Li2CrO3 (C2/c)

The starting structure is Materials Project mp-755795.

Method
VASP relaxed the atoms and the lattice in PBE+U, with PBE PAW potentials (Li_sv, O, Cr_pv), a 520 eV cutoff, Gaussian smearing of 0.05 eV, U = 3.7 eV on Cr d and 5×5×5 k-points along the computed cell's own vectors. r2SCAN was run once at that geometry, with no U, from the same starting spins. Its potential for Cr has the 3p shell in the core. The spins are collinear and spin–orbit coupling is left out, so no moment has an orbital part. An atom's moment is the part within a sphere round it, so the atoms' moments needn't add up to the cell's. In a test, such moments on V to Ni lay typically 0.2 to 0.4 μB from measured ordered moments. In a test, a search of spin orders like the one below ended with antiparallel spins for three in four known antiferromagnets, and with parallel ones for seven in eight ferromagnets.

Computing times, on virtual CPUs of a shared Intel Xeon server
Method | k-points | Work | Runs | Total CPU time
PBE+U (VASP) | 5×5×5 | 1 cell of 12 atoms, relaxed | 5 | 1.7 h
r2SCAN (VASP) | 5×5×5 | 1 cell of 12 atoms, fixed geometry | 1 | 12 min
A total includes any relaxation, mostly from another method's geometry, and further runs for band edges, spin states, other properties or references, whose cells and meshes can differ.

The PBE+U formation energy is against the pure elements, each relaxed by the same method but with no U on Cr. It includes the fitted corrections of Wang et al. (2021) that the Materials Project uses: −0.687 eV for each O and −1.999 eV for each Cr. In a test on known compounds, such values lay typically 0.05 eV per atom from measured enthalpies, and over 0.18 in one case of ten. It doesn't show whether the crystal is stable against other compounds.

Structure
The crystal is monoclinic (C2/c). Its 12-atom cell in POSCAR format:
Li2CrO3
1.0
4.5374 -2.9128 -0.0064
4.5374 2.9128 -0.0064
-2.5597 0 4.6944
Li O Cr
4 6 2
Direct
0.581 0.7387 0.5781
0.7387 0.581 0.0781
0.2613 0.419 0.9219
0.419 0.2613 0.4219
0.9187 0.7817 0.9305
0.7817 0.9187 0.4305
0.6108 0.3892 0.25
0.3892 0.6108 0.75
0.2183 0.0813 0.5695
0.0813 0.2183 0.0695
0.9142 0.0858 0.25
0.0858 0.9142 0.75

Spin moments in μB, in the same order of atoms:
PBE+U: 0.00 0.00 0.00 0.00 −0.05 −0.05 −0.04 −0.04 −0.05 −0.05 2.10 2.10
r2SCAN: 0.00 0.00 0.00 0.00 −0.02 −0.02 −0.01 −0.01 −0.02 −0.02 2.00 2.00

Results
Property | Method and value
Net spin moment of the 12-atom cell | PBE+U gives 4.00 μB, r2SCAN gives 4.00 μB
Formation energy | PBE+U gives −2.263 eV/atom
Volume | PBE+U gives 10.33 Å³ per atom

In PBE+U the state given has parallel spins, and a gap at the computed k-points. Its spins started with sizes of 4 μB on Cr. The crystal was first relaxed from a start with parallel spins, and two other patterns of signs were then tried at that geometry. The first state is the one given. The nearest other had antiparallel spins that cancel, and lay within 1 meV per atom of Cr of it, above or below. So small a difference leaves the true order open. The relaxation kept the symmetry of the atoms and their starting spins. Any distortions of under 0.02 Å were then averaged out.